Relaxed structures from a DFT study of W on Y's site in Y2O3 (Ia-3)

They can include metastable forms and reference structures, such as a clean host or a free molecule. Learned potentials proposed many of the starting structures, and made any amorphous part.

A periodic cell (O96WY63, atomic moments summing to 2.8 μB), relaxed in r2SCAN:
160
Lattice="-10.6087 -10.6087 0 -10.6087 0 -10.6087 0 -10.6087 -10.6087" pbc="T T T"
O -12.036 -11.942 -20.231
O -14.86 -14.406 -19.846
O -17.298 -16.961 -19.727
Y -13.602 -15.904 -18.569
Y -12.886 -10.621 -18.59
Y -15.913 -13.259 -18.222
Y -10.596 -7.976 -18.245
O -17.294 -14.868 -17.404
O -14.528 -11.651 -17.417
O -9.231 -9.569 -17.398
O -16.961 -19.727 -17.298
O -14.868 -17.404 -17.294
O -11.648 -12.105 -17.308
O -19.727 -17.298 -16.961
O -14.422 -14.534 -16.958
O -12.101 -9.233 -16.982
Y -13.259 -18.222 -15.913
Y -15.915 -15.915 -15.915
Y -18.569 -13.602 -15.904
Y -13.261 -12.916 -15.922
Y -10.611 -10.61 -15.915
Y -7.955 -8.302 -15.913
O -14.407 -19.846 -14.86
O -17.404 -17.294 -14.868
O -12.106 -14.537 -14.872
O -9.118 -11.987 -14.87
O -14.418 -9.231 -14.873
O -11.651 -17.417 -14.528
O -16.958 -14.422 -14.534
O -14.872 -12.105 -14.538
O -9.567 -9.118 -14.534
O -11.652 -6.8 -14.538
O -14.534 -16.958 -14.422
O -19.846 -14.86 -14.406
O -9.232 -14.873 -14.418
O -11.991 -11.652 -14.426
O -6.68 -9.565 -14.418
Y -15.904 -18.569 -13.602
Y -10.611 -13.262 -13.609
Y -18.222 -15.913 -13.259
Y -12.916 -15.921 -13.261
Y -13.609 -10.611 -13.262
Y -8.302 -10.609 -13.26
Y -12.916 -5.304 -13.263
Y -2.972 -10.622 -13.241
Y -10.622 -18.59 -12.886
Y -15.921 -13.261 -12.916
Y -5.305 -13.263 -12.916
Y -10.608 -7.957 -12.916
O -9.233 -16.982 -12.101
O -14.538 -14.872 -12.106
O -6.683 -11.651 -12.1
O -17.308 -11.648 -12.106
O -11.988 -9.568 -12.104
O -9.23 -6.348 -12.099
O -11.943 -20.231 -12.036
O -11.653 -14.426 -11.991
O -9.568 -12.104 -11.988
O -14.87 -9.118 -11.987
O -4.235 -9.117 -11.985
O -6.345 -6.8 -11.986
O -11.649 -3.82 -11.987
O -20.231 -12.036 -11.943
O -17.417 -14.527 -11.651
O -6.8 -14.538 -11.652
O -14.426 -11.99 -11.652
O -12.1 -6.683 -11.651
O -12.106 -17.308 -11.648
O -3.82 -11.987 -11.649
O -9.114 -9.229 -11.65
Y -7.976 -18.245 -10.596
Y -10.61 -15.915 -10.611
Y -13.262 -13.609 -10.611
Y -18.59 -12.886 -10.622
Y -7.957 -12.915 -10.608
Y -15.915 -10.61 -10.61
Y -10.609 -10.609 -10.609
Y -5.302 -10.607 -10.608
Y -13.26 -8.302 -10.61
Y -2.628 -8.331 -10.596
Y -7.955 -7.609 -10.607
Y -10.608 -5.302 -10.607
Y -5.304 -5.304 -10.609
Y -13.241 -2.972 -10.622
O -9.118 -14.534 -9.567
O -12.104 -11.988 -9.568
O -17.398 -9.231 -9.569
O -6.791 -9.227 -9.565
O -14.418 -6.679 -9.566
O -3.801 -6.69 -9.567
O -9.112 -3.909 -9.569
O -0.987 -9.182 -9.275
O -9.569 -17.398 -9.231
O -14.873 -14.418 -9.232
O -16.982 -12.1 -9.233
O -6.348 -12.099 -9.23
O -11.649 -9.114 -9.229
O -9.565 -6.791 -9.227
O -9.275 -0.987 -9.182
O -11.987 -14.87 -9.118
O -9.229 -11.649 -9.114
O -14.534 -9.567 -9.117
O -3.91 -9.569 -9.112
O -6.68 -6.346 -9.112
O -11.985 -4.235 -9.117
Y -10.609 -13.26 -8.302
Y -15.913 -7.955 -8.302
Y -5.296 -7.956 -8.302
Y -10.596 -2.628 -8.332
Y -8.302 -15.913 -7.955
Y -18.245 -10.595 -7.976
Y -12.916 -10.608 -7.957
Y -7.609 -10.606 -7.955
Y -8.302 -5.296 -7.956
Y -2.996 -5.304 -7.958
Y -10.607 -7.955 -7.609
Y -5.314 -2.648 -7.615
O -14.538 -11.652 -6.8
O -9.227 -9.565 -6.791
O -1.372 -6.357 -6.811
O -11.986 -6.345 -6.8
O -6.684 -4.259 -6.795
O -9.565 -14.418 -6.679
O -11.651 -12.1 -6.683
O -6.346 -9.112 -6.68
O -4.26 -6.795 -6.684
O -9.566 -3.801 -6.69
O -6.811 -1.372 -6.358
O -6.8 -11.986 -6.345
O -12.1 -9.23 -6.348
O -9.112 -6.68 -6.346
O -3.813 -3.924 -6.35
Y -13.263 -12.916 -5.305
Y -10.607 -10.608 -5.302
Y -5.305 -10.609 -5.304
Y -7.956 -8.302 -5.296
Y -2.649 -7.615 -5.314
Y -10.609 -5.304 -5.304
Y -5.303 -5.302 -5.303
Y 0 -5.304 -5.304
Y -7.958 -2.996 -5.304
Y -5.304 0 -5.304
O -6.795 -6.683 -4.259
O -1.491 -3.919 -4.257
O -9.117 -11.985 -4.235
O -9.569 -9.112 -3.909
O -6.35 -3.813 -3.924
O -4.257 -1.491 -3.919
O -11.987 -11.649 -3.82
O -6.69 -9.566 -3.801
O -3.924 -6.35 -3.813
Y -10.622 -13.241 -2.972
Y -5.304 -7.958 -2.996
Y -8.332 -10.596 -2.628
Y -7.615 -5.314 -2.649
O -3.92 -4.256 -1.491
O -6.357 -6.811 -1.372
O -9.182 -9.275 -0.987
Y -5.304 -5.304 0
W 0 0 0

A periodic cell (O96WY63, charge +2, atomic moments summing to 1 μB), relaxed in r2SCAN:
160
Lattice="-10.6087 -10.6087 0 -10.6087 0 -10.6087 0 -10.6087 -10.6087" pbc="T T T"
O -11.934 -11.868 -20.367
O -14.858 -14.403 -19.851
O -17.306 -16.963 -19.729
Y -13.603 -15.902 -18.565
Y -12.903 -10.629 -18.561
Y -15.922 -13.263 -18.224
Y -10.568 -7.954 -18.219
O -17.298 -14.867 -17.404
O -14.521 -11.647 -17.426
O -9.232 -9.579 -17.405
O -16.964 -19.729 -17.306
O -14.867 -17.404 -17.298
O -11.656 -12.102 -17.347
O -19.73 -17.306 -16.964
O -14.428 -14.532 -16.963
O -12.109 -9.233 -17.035
Y -13.263 -18.224 -15.922
Y -15.916 -15.916 -15.916
Y -18.565 -13.603 -15.902
Y -13.266 -12.925 -15.918
Y -10.609 -10.612 -15.908
Y -7.949 -8.303 -15.9
O -14.403 -19.851 -14.858
O -17.404 -17.298 -14.867
O -12.11 -14.544 -14.873
O -9.127 -11.986 -14.877
O -14.415 -9.234 -14.877
O -11.647 -17.426 -14.522
O -16.963 -14.427 -14.532
O -14.873 -12.11 -14.544
O -9.573 -9.12 -14.542
O -11.652 -6.801 -14.542
O -14.533 -16.963 -14.428
O -19.851 -14.858 -14.403
O -9.234 -14.877 -14.415
O -11.992 -11.655 -14.442
O -6.676 -9.566 -14.417
Y -15.902 -18.565 -13.603
Y -10.613 -13.263 -13.606
Y -18.224 -15.922 -13.263
Y -12.925 -15.918 -13.266
Y -2.999 -10.65 -13.264
Y -13.606 -10.613 -13.263
Y -8.304 -10.61 -13.259
Y -12.914 -5.317 -13.268
Y -10.629 -18.561 -12.903
Y -15.918 -13.266 -12.925
Y -5.317 -13.268 -12.914
Y -10.608 -7.958 -12.914
O -9.233 -17.035 -12.109
O -14.544 -14.873 -12.11
O -17.347 -11.656 -12.102
O -6.676 -11.645 -12.098
O -11.99 -9.566 -12.105
O -9.231 -6.341 -12.091
O -11.655 -14.442 -11.992
O -9.567 -12.105 -11.99
O -14.876 -9.127 -11.986
O -4.183 -9.108 -11.984
O -6.341 -6.803 -11.983
O -11.638 -3.812 -11.986
O -11.868 -20.368 -11.933
O -20.368 -11.934 -11.868
O -12.102 -17.347 -11.656
O -6.801 -14.542 -11.652
O -14.442 -11.992 -11.655
O -9.112 -9.228 -11.651
O -17.426 -14.521 -11.647
O -3.813 -11.986 -11.639
O -12.098 -6.676 -11.645
Y -7.954 -18.219 -10.568
Y -10.612 -15.907 -10.609
Y -13.263 -13.606 -10.612
Y -18.561 -12.902 -10.629
Y -7.959 -12.914 -10.607
Y -15.908 -10.609 -10.612
Y -10.609 -10.609 -10.609
Y -5.31 -10.608 -10.606
Y -13.259 -8.304 -10.61
Y -2.657 -8.315 -10.588
Y -7.954 -7.611 -10.605
Y -10.606 -5.31 -10.609
Y -5.304 -5.304 -10.609
Y -13.263 -2.998 -10.65
O -9.12 -14.542 -9.573
O -12.105 -11.989 -9.566
O -17.405 -9.231 -9.579
O -6.776 -9.225 -9.563
O -14.417 -6.676 -9.566
O -3.791 -6.696 -9.571
O -9.116 -3.87 -9.562
O -0.849 -9.284 -9.349
O -9.35 -0.849 -9.284
O -9.579 -17.405 -9.232
O -14.877 -14.415 -9.234
O -17.035 -12.109 -9.234
O -6.341 -12.091 -9.231
O -11.651 -9.112 -9.228
O -9.563 -6.775 -9.225
O -11.986 -14.876 -9.127
O -9.228 -11.651 -9.113
O -14.542 -9.573 -9.12
O -3.87 -9.562 -9.116
O -6.674 -6.344 -9.108
O -11.984 -4.183 -9.108
Y -10.61 -13.259 -8.304
Y -5.3 -7.952 -8.292
Y -15.901 -7.949 -8.303
Y -10.588 -2.656 -8.315
Y -18.219 -10.567 -7.954
Y -12.914 -10.607 -7.959
Y -7.611 -10.605 -7.954
Y -8.292 -5.3 -7.952
Y -2.994 -5.296 -7.955
Y -8.303 -15.9 -7.95
Y -10.605 -7.954 -7.611
Y -5.316 -2.653 -7.614
O -14.542 -11.652 -6.801
O -9.225 -9.563 -6.776
O -1.367 -6.36 -6.815
O -11.983 -6.341 -6.803
O -6.685 -4.255 -6.79
O -9.566 -14.417 -6.676
O -11.645 -12.098 -6.676
O -6.345 -9.108 -6.674
O -4.255 -6.79 -6.685
O -9.571 -3.791 -6.696
O -3.814 -3.919 -6.351
O -6.815 -1.367 -6.36
O -6.803 -11.983 -6.341
O -12.091 -9.231 -6.341
O -9.108 -6.674 -6.345
Y -13.268 -12.914 -5.317
Y -10.609 -10.606 -5.31
Y -5.304 -10.609 -5.304
Y -7.952 -8.292 -5.3
Y -2.653 -7.614 -5.316
Y -10.609 -5.304 -5.305
Y -5.302 -5.302 -5.302
Y 0 -5.304 -5.304
Y -7.955 -2.994 -5.296
Y -5.304 0 -5.304
O -6.79 -6.685 -4.255
O -1.488 -3.911 -4.254
O -9.108 -11.984 -4.183
O -9.562 -9.116 -3.87
O -6.35 -3.814 -3.919
O -4.254 -1.488 -3.911
O -11.986 -11.638 -3.812
O -6.696 -9.571 -3.791
O -3.919 -6.35 -3.814
Y -10.65 -13.263 -2.999
Y -5.296 -7.955 -2.994
Y -8.315 -10.588 -2.657
Y -7.614 -5.316 -2.653
O -3.911 -4.254 -1.488
O -6.36 -6.815 -1.367
O -9.284 -9.349 -0.85
Y -5.304 -5.304 0
W 0 0 0

A periodic cell (O48WY31, charge +3), relaxed in HSE06:
80
Lattice="0 0 -10.6087 0 10.6087 0 10.6087 0 0" pbc="T T T"
Y 7.929 2.294 -10.598
Y 2.677 3.022 -10.544
O 9.317 9.371 -9.862
O 3.852 1.393 -9.571
O 6.823 3.911 -9.579
O 1.481 6.759 -9.568
O 9.859 1.29 -9.374
O 6.352 6.812 -9.251
O 1.236 9.859 -9.32
O 1.039 3.853 -9.218
O 4.169 9.125 -9.234
O 6.758 1.043 -9.129
O 3.922 4.259 -9.112
O 9.23 6.437 -9.129
Y 5.332 2.671 -8.293
Y 0.011 7.93 -8.317
Y 7.615 5.326 -7.953
Y 3.02 0.067 -7.933
Y 2.317 5.333 -7.94
Y 8.313 10.595 -7.933
Y 0.066 2.678 -7.589
Y 5.282 7.951 -7.619
O 1.392 1.04 -6.758
O 9.247 4.255 -6.815
O 3.913 6.364 -6.783
O 9.565 9.127 -6.762
O 6.696 9.577 -6.826
O 4.259 1.498 -6.688
O 6.363 3.828 -6.697
O 1.031 6.824 -6.7
O 9.124 1.377 -6.44
O 1.498 3.923 -6.351
O 6.779 6.694 -6.367
O 3.794 9.248 -6.356
Y 5.302 -0.001 -5.307
Y 10.608 0 -5.307
Y 2.67 2.318 -5.278
Y 7.95 2.992 -5.328
Y 5.303 5.304 -5.307
Y 10.607 5.304 -5.308
Y 2.657 7.616 -5.285
Y 7.937 8.29 -5.336
O 6.811 1.359 -4.258
O 9.109 6.686 -4.262
O 3.827 3.914 -4.247
O 1.482 9.231 -4.173
O 1.042 1.482 -3.851
O 9.576 3.785 -3.914
O 4.243 6.78 -3.917
O 6.348 9.11 -3.925
O 9.214 9.568 -3.856
O 3.91 1.032 -3.788
O 6.693 4.244 -3.831
O 1.358 6.353 -3.799
Y 5.324 2.657 -2.995
Y 10.541 7.93 -3.024
Y 2.294 0.012 -2.682
Y 2.991 5.283 -2.66
Y 8.289 5.275 -2.673
Y 7.586 10.541 -2.681
Y 10.594 2.679 -2.297
Y 5.274 7.938 -2.321
O 1.377 4.17 -1.486
O 6.684 6.349 -1.501
O 3.848 9.566 -1.484
O 6.437 1.483 -1.38
O 4.254 3.796 -1.363
O 9.567 6.755 -1.396
O 9.37 0.747 -1.293
O 0.748 9.318 -1.24
O 9.125 3.849 -1.045
O 3.784 6.697 -1.034
O 6.754 9.215 -1.043
O 1.289 1.237 -0.751
Y 7.929 7.587 -0.07
Y 5.304 0 -0.002
W 10.607 0 -0.003
Y -0.001 5.304 -0.003
Y 5.303 5.304 -0.002
Y 2.677 8.313 -0.016

A periodic cell (O48WY31, charge +2, net moment 1 μB), relaxed in HSE06:
80
Lattice="0 0 -10.6087 0 10.6087 0 10.6087 0 0" pbc="T T T"
Y 7.949 2.286 -10.594
Y 2.658 3.005 -10.562
O 9.289 9.352 -9.769
O 3.838 1.387 -9.575
O 6.818 3.915 -9.573
O 1.485 6.737 -9.571
O 9.765 1.318 -9.355
O 1.255 9.767 -9.293
O 1.035 3.839 -9.224
O 6.353 6.815 -9.247
O 4.185 9.123 -9.236
O 6.736 1.04 -9.125
O 3.918 4.256 -9.118
O 9.232 6.422 -9.126
Y 5.323 2.664 -8.3
Y 0.016 7.95 -8.325
Y 3.004 0.048 -7.952
Y 7.613 5.324 -7.957
Y 8.321 10.59 -7.953
Y 2.31 5.324 -7.947
Y 0.048 2.659 -7.606
Y 5.283 7.954 -7.617
O 1.386 1.036 -6.772
O 9.243 4.253 -6.818
O 3.915 6.359 -6.787
O 6.692 9.57 -6.821
O 4.255 1.492 -6.692
O 6.358 3.824 -6.695
O 1.038 6.819 -6.696
O 9.567 9.122 -6.74
O 9.121 1.376 -6.426
O 1.491 3.919 -6.355
O 6.783 6.692 -6.362
O 3.791 9.244 -6.357
Y 5.303 -0.001 -5.306
Y 10.607 0 -5.307
Y 2.663 2.311 -5.288
Y 7.953 2.994 -5.326
Y 5.303 5.304 -5.306
Y 10.607 5.304 -5.307
Y 2.653 7.614 -5.287
Y 7.943 8.297 -5.327
O 6.814 1.363 -4.257
O 3.822 3.916 -4.252
O 9.115 6.69 -4.258
O 1.484 9.233 -4.189
O 1.04 1.486 -3.874
O 9.569 3.79 -3.918
O 4.249 6.784 -3.919
O 6.352 9.116 -3.921
O 3.914 1.039 -3.792
O 6.692 4.249 -3.827
O 1.363 6.354 -3.796
O 9.221 9.572 -3.841
Y 5.323 2.654 -2.997
Y 10.559 7.949 -3.008
Y 2.285 0.017 -2.661
Y 2.994 5.285 -2.656
Y 8.296 5.284 -2.667
Y 7.602 10.56 -2.662
Y 10.589 2.658 -2.289
Y 5.283 7.944 -2.314
O 1.375 4.185 -1.489
O 6.689 6.353 -1.495
O 3.87 9.568 -1.488
O 6.421 1.485 -1.378
O 4.252 3.792 -1.367
O 9.571 6.769 -1.389
O 9.351 0.841 -1.321
O 0.841 9.29 -1.259
O 9.122 3.871 -1.043
O 3.788 6.693 -1.041
O 6.768 9.222 -1.039
O 1.317 1.256 -0.845
Y 7.948 7.603 -0.051
W -0.001 0 -0.003
Y 5.303 0 -0.002
Y -0.001 5.304 -0.003
Y 5.303 5.304 -0.003
Y 2.657 8.322 -0.02

A periodic cell (O48WY31, charge +1, net moment 2 μB), relaxed in HSE06:
80
Lattice="0 0 -10.6087 0 10.6087 0 10.6087 0 0" pbc="T T T"
Y 7.962 2.281 -10.585
Y 2.645 2.992 -10.572
O 9.238 9.34 -9.727
O 3.834 1.386 -9.571
O 6.81 3.922 -9.564
O 1.487 6.723 -9.57
O 9.657 1.398 -9.296
O 1.298 9.715 -9.272
O 1.039 3.841 -9.225
O 6.356 6.814 -9.245
O 4.204 9.127 -9.234
O 6.707 1.043 -9.118
O 3.917 4.257 -9.121
O 9.232 6.413 -9.127
Y 5.315 2.663 -8.299
Y 0.017 7.974 -8.343
Y 2.992 0.038 -7.965
Y 8.331 0.001 -7.969
Y 2.306 5.319 -7.951
Y 7.614 5.322 -7.959
Y 0.026 2.644 -7.623
Y 5.29 7.962 -7.62
O 1.382 1.039 -6.774
O 9.237 4.254 -6.813
O 3.919 6.357 -6.792
O 6.69 9.569 -6.815
O 4.252 1.492 -6.69
O 6.357 3.822 -6.69
O 1.037 6.818 -6.7
O 9.569 9.126 -6.734
O 9.123 1.379 -6.391
O 1.49 3.921 -6.353
O 6.785 6.691 -6.359
O 3.795 9.241 -6.361
Y 5.303 -0.001 -5.306
Y 10.607 0 -5.306
Y 2.656 2.306 -5.289
Y 7.957 2.994 -5.316
Y 5.303 5.303 -5.307
Y 10.607 5.305 -5.307
Y 2.649 7.614 -5.296
Y 7.951 8.302 -5.327
O 6.811 1.366 -4.253
O 3.82 3.917 -4.253
O 9.115 6.687 -4.26
O 1.483 9.229 -4.224
O 1.038 1.484 -3.879
O 9.57 3.791 -3.914
O 4.25 6.785 -3.924
O 6.355 9.115 -3.923
O 3.916 1.04 -3.798
O 6.687 4.252 -3.822
O 1.368 6.353 -3.802
O 9.224 9.568 -3.839
Y 5.318 2.647 -2.994
Y 10.582 7.963 -2.99
Y 2.992 5.288 -2.654
Y 8.301 5.287 -2.663
Y 2.275 10.605 -2.645
Y 7.615 10.572 -2.649
Y 10.587 2.634 -2.271
Y 5.29 7.945 -2.314
O 1.374 4.194 -1.488
O 6.69 6.352 -1.494
O 3.9 9.566 -1.495
O 6.401 1.481 -1.379
O 4.249 3.793 -1.369
O 9.566 6.768 -1.389
O 9.308 0.893 -1.341
O 0.948 9.21 -1.318
O 9.12 3.886 -1.042
O 3.798 6.685 -1.049
O 6.773 9.222 -1.044
O 1.368 1.268 -0.887
W -0.001 0 -0.002
Y 5.304 -0.001 -0.002
Y 0 5.305 -0.003
Y 5.304 5.304 -0.003
Y 7.961 7.617 -0.041
Y 2.643 8.327 -0.03

A periodic cell (O48WY31, net moment 3 μB), relaxed in HSE06:
80
Lattice="0 0 -10.6087 0 10.6087 0 10.6087 0 0" pbc="T T T"
Y 7.978 2.272 -10.602
Y 2.635 2.982 -10.598
O 3.827 1.383 -9.568
O 6.805 3.92 -9.569
O 1.488 6.702 -9.573
O 9.179 9.271 -9.624
O 9.62 1.428 -9.274
O 1.041 3.828 -9.227
O 6.351 6.809 -9.238
O 4.236 9.124 -9.233
O 1.336 9.622 -9.183
O 6.7 1.038 -9.121
O 3.919 4.256 -9.119
O 9.23 6.373 -9.126
Y 5.314 2.655 -8.31
Y 0.009 7.98 -8.339
Y 2.981 0.011 -7.976
Y 2.302 5.315 -7.957
Y 7.61 5.313 -7.966
Y 8.336 10.598 -7.982
Y 0.011 2.635 -7.629
Y 5.293 7.962 -7.614
O 1.383 1.042 -6.783
O 9.234 4.256 -6.812
O 3.921 6.352 -6.793
O 6.687 9.565 -6.809
O 4.255 1.492 -6.692
O 6.351 3.817 -6.689
O 1.041 6.806 -6.691
O 9.568 9.118 -6.703
O 9.122 1.377 -6.375
O 1.491 3.92 -6.356
O 6.79 6.687 -6.356
O 3.798 9.235 -6.354
Y -0.001 -0.001 -5.308
Y 5.303 0 -5.307
Y 2.654 2.303 -5.297
Y 7.962 2.998 -5.315
Y -0.001 5.304 -5.306
Y 5.304 5.304 -5.306
Y 2.644 7.611 -5.299
Y 7.952 8.305 -5.316
O 6.808 1.373 -4.259
O 3.816 3.921 -4.259
O 9.116 6.688 -4.259
O 1.484 9.231 -4.238
O 1.037 1.489 -3.91
O 9.565 3.802 -3.922
O 4.254 6.792 -3.925
O 6.35 9.117 -3.923
O 3.919 1.042 -3.806
O 6.686 4.255 -3.82
O 1.373 6.352 -3.801
O 9.224 9.567 -3.831
Y 5.311 2.646 -2.999
Y 10.594 7.973 -2.985
Y 8.304 5.295 -2.658
Y 2.271 0.011 -2.631
Y 2.997 5.294 -2.648
Y 7.625 10.595 -2.638
Y 10.599 2.628 -2.275
Y 5.294 7.952 -2.305
O 1.377 4.236 -1.487
O 6.687 6.351 -1.494
O 3.906 9.569 -1.493
O 9.27 0.987 -1.431
O 6.371 1.485 -1.381
O 4.256 3.799 -1.376
O 9.566 6.78 -1.386
O 0.986 9.18 -1.34
O 1.427 1.337 -0.989
O 9.118 3.906 -1.042
O 3.8 6.689 -1.046
O 6.779 9.225 -1.045
Y 5.303 0 -0.003
W 10.607 -0.001 -0.003
Y 5.302 5.304 -0.002
Y 10.607 5.304 -0.002
Y 7.972 7.626 -0.017
Y 2.628 8.337 -0.011

A periodic cell (O48WY31, charge -1, net moment 2 μB), relaxed in HSE06:
80
Lattice="0 0 -10.6087 0 10.6087 0 10.6087 0 0" pbc="T T T"
Y 7.976 2.285 -10.607
W 0.103 0.104 -10.507
Y 2.547 2.909 -10.512
O 3.922 1.392 -9.62
O 6.797 3.928 -9.568
O 1.486 6.704 -9.579
O 9.205 9.293 -9.611
O 9.532 1.455 -9.265
O 0.991 3.922 -9.219
O 6.342 6.819 -9.239
O 4.226 9.139 -9.244
O 1.344 9.532 -9.156
O 6.703 1.032 -9.124
O 3.906 4.253 -9.105
O 9.215 6.388 -9.135
Y 5.313 2.651 -8.318
Y 0.002 7.976 -8.326
Y 2.908 0.1 -8.063
Y 2.292 5.314 -7.96
Y 7.617 5.314 -7.965
Y 8.33 10.596 -7.986
Y 0.099 2.549 -7.701
Y 5.273 7.983 -7.62
O 9.237 4.26 -6.819
O 3.917 6.36 -6.793
O 6.681 9.564 -6.809
O 1.391 0.991 -6.689
O 4.252 1.507 -6.704
O 6.359 3.819 -6.693
O 1.042 6.798 -6.683
O 9.556 9.108 -6.687
O 9.139 1.367 -6.383
O 1.506 3.907 -6.358
O 6.782 6.687 -6.353
O 3.791 9.238 -6.351
Y 5.288 0 -5.327
Y 2.649 2.292 -5.297
Y 7.982 2.991 -5.338
Y 5.297 5.299 -5.312
Y 10.607 5.285 -5.322
Y 2.645 7.617 -5.298
Y 7.948 8.298 -5.314
Y 10.602 10.603 -5.292
O 6.819 1.372 -4.268
O 3.818 3.918 -4.252
O 9.116 6.683 -4.261
O 1.475 9.216 -4.222
O 1.031 1.487 -3.907
O 9.562 3.801 -3.929
O 4.256 6.783 -3.924
O 6.349 9.117 -3.929
O 3.927 1.042 -3.813
O 6.686 4.257 -3.828
O 1.371 6.344 -3.792
O 9.223 9.552 -3.814
Y 5.312 2.645 -2.993
Y 10.597 7.972 -2.97
Y 8.296 5.298 -2.663
Y 2.284 0.004 -2.635
Y 2.989 5.272 -2.629
Y 7.641 10.598 -2.639
Y 10.595 2.625 -2.28
Y 5.298 7.949 -2.313
O 1.366 4.228 -1.471
O 6.682 6.35 -1.494
O 3.923 9.556 -1.504
O 9.292 1 -1.405
O 6.389 1.476 -1.395
O 4.259 3.792 -1.373
O 9.551 6.798 -1.387
O 0.998 9.206 -1.318
O 1.454 1.345 -1.078
O 9.106 3.924 -1.055
O 6.797 9.223 -1.059
O 3.8 6.682 -1.048
Y 5.284 5.289 -0.002
Y 10.602 5.318 -0.008
Y 7.971 7.641 -0.012
Y 2.624 8.33 -0.016
Y 5.318 10.602 -0.008

A periodic cell (O48WY31, charge +3), relaxed in DD-RSH-CAM:
80
Lattice="0 0 -10.6087 0 10.6087 0 10.6087 0 0" pbc="T T T"
Y 7.927 2.292 -10.601
Y 2.677 3.024 -10.539
O 9.331 9.367 -9.863
O 3.86 1.397 -9.568
O 6.815 3.906 -9.575
O 1.475 6.765 -9.565
O 9.86 1.276 -9.37
O 1.24 9.861 -9.335
O 1.042 3.861 -9.215
O 6.356 6.806 -9.248
O 4.167 9.132 -9.23
O 6.764 1.045 -9.137
O 3.918 4.258 -9.121
O 9.227 6.442 -9.133
Y 5.329 2.671 -8.297
Y 0.01 7.928 -8.32
Y 7.611 5.326 -7.953
Y 3.023 0.072 -7.933
Y 2.312 5.33 -7.939
Y 8.316 10.599 -7.93
Y 0.072 2.678 -7.587
Y 5.28 7.949 -7.614
O 9.245 4.252 -6.808
O 3.907 6.366 -6.776
O 9.56 9.132 -6.768
O 6.701 9.571 -6.82
O 1.396 1.042 -6.749
O 4.257 1.49 -6.692
O 6.365 3.835 -6.702
O 1.034 6.816 -6.705
O 9.132 1.38 -6.443
O 1.489 3.919 -6.352
O 6.774 6.699 -6.369
O 3.802 9.245 -6.359
Y 5.304 0.001 -5.308
Y 2.67 2.314 -5.281
Y 7.948 2.996 -5.33
Y -0.001 5.304 -5.306
Y 5.303 5.305 -5.307
Y 2.657 7.611 -5.285
Y 7.936 8.296 -5.331
Y 10.607 10.607 -5.307
O 6.805 1.363 -4.254
O 9.117 6.69 -4.262
O 3.834 3.909 -4.245
O 1.476 9.228 -4.169
O 9.571 3.791 -3.909
O 4.24 6.774 -3.911
O 6.348 9.118 -3.921
O 9.21 9.566 -3.864
O 3.906 1.036 -3.795
O 1.045 1.475 -3.847
O 6.699 4.242 -3.838
O 1.362 6.357 -3.804
Y 5.325 2.659 -2.999
Y 10.534 7.931 -3.028
Y 2.29 0.011 -2.683
Y 2.996 5.281 -2.662
Y 8.294 5.279 -2.674
Y 7.582 10.535 -2.681
Y 10.599 2.681 -2.295
Y 5.279 7.936 -2.316
O 1.379 4.168 -1.478
O 6.689 6.349 -1.493
O 3.842 9.562 -1.479
O 6.44 1.476 -1.383
O 4.251 3.802 -1.365
O 9.566 6.747 -1.4
O 9.366 0.746 -1.278
O 0.746 9.332 -1.243
O 9.132 3.842 -1.05
O 3.79 6.702 -1.039
O 6.746 9.212 -1.044
O 1.274 1.241 -0.749
Y 7.93 7.583 -0.076
Y 5.302 0 -0.003
W 10.607 0 -0.002
Y 5.303 5.304 -0.003
Y 10.606 5.304 -0.002
Y 2.68 8.317 -0.012

A periodic cell (O48WY31, charge +2, net moment 1 μB), relaxed in DD-RSH-CAM:
80
Lattice="0 0 -10.6087 0 10.6087 0 10.6087 0 0" pbc="T T T"
Y 7.952 2.276 -10.597
Y 2.657 3.006 -10.558
O 9.3 9.351 -9.772
O 3.851 1.393 -9.569
O 6.811 3.908 -9.572
O 1.479 6.742 -9.568
O 9.769 1.307 -9.354
O 1.256 9.77 -9.304
O 1.041 3.852 -9.218
O 6.358 6.806 -9.245
O 4.181 9.132 -9.231
O 6.741 1.043 -9.131
O 3.915 4.253 -9.125
O 9.227 6.426 -9.135
Y 5.325 2.666 -8.301
Y 0.013 7.953 -8.335
Y 3.005 0.053 -7.952
Y 7.611 5.321 -7.958
Y 8.332 10.595 -7.956
Y 2.309 5.326 -7.945
Y 0.052 2.659 -7.605
Y 5.286 7.955 -7.615
O 1.392 1.042 -6.759
O 9.241 4.249 -6.808
O 3.912 6.364 -6.78
O 6.699 9.569 -6.815
O 4.252 1.487 -6.695
O 6.362 3.831 -6.697
O 1.038 6.812 -6.703
O 9.563 9.128 -6.745
O 9.131 1.38 -6.429
O 1.486 3.916 -6.358
O 6.777 6.695 -6.366
O 3.802 9.242 -6.362
Y -0.001 -0.001 -5.307
Y 5.304 0 -5.307
Y 2.665 2.31 -5.284
Y 7.954 2.996 -5.324
Y -0.001 5.304 -5.306
Y 5.303 5.304 -5.307
Y 2.652 7.612 -5.29
Y 7.941 8.299 -5.329
O 6.805 1.366 -4.252
O 9.121 6.692 -4.256
O 3.83 3.913 -4.248
O 1.476 9.228 -4.184
O 1.042 1.48 -3.869
O 9.568 3.795 -3.911
O 4.243 6.777 -3.916
O 6.354 9.122 -3.919
O 9.214 9.566 -3.855
O 3.908 1.039 -3.799
O 6.694 4.244 -3.834
O 1.365 6.359 -3.805
Y 5.32 2.652 -2.998
Y 10.553 7.95 -3.009
Y 2.275 0.014 -2.659
Y 2.994 5.286 -2.656
Y 8.298 5.282 -2.669
Y 7.601 10.554 -2.661
Y 10.594 2.656 -2.278
Y 5.281 7.942 -2.312
O 1.379 4.182 -1.478
O 6.691 6.355 -1.489
O 3.864 9.564 -1.483
O 6.426 1.476 -1.382
O 4.248 3.803 -1.369
O 9.565 6.756 -1.396
O 9.351 0.838 -1.31
O 0.837 9.301 -1.259
O 9.127 3.865 -1.047
O 3.795 6.7 -1.042
O 6.755 9.215 -1.045
O 1.306 1.256 -0.841
Y 7.949 7.602 -0.056
Y 5.303 0 -0.003
W 10.607 0 -0.003
Y 5.303 5.304 -0.002
Y 10.607 5.304 -0.002
Y 2.655 8.332 -0.016
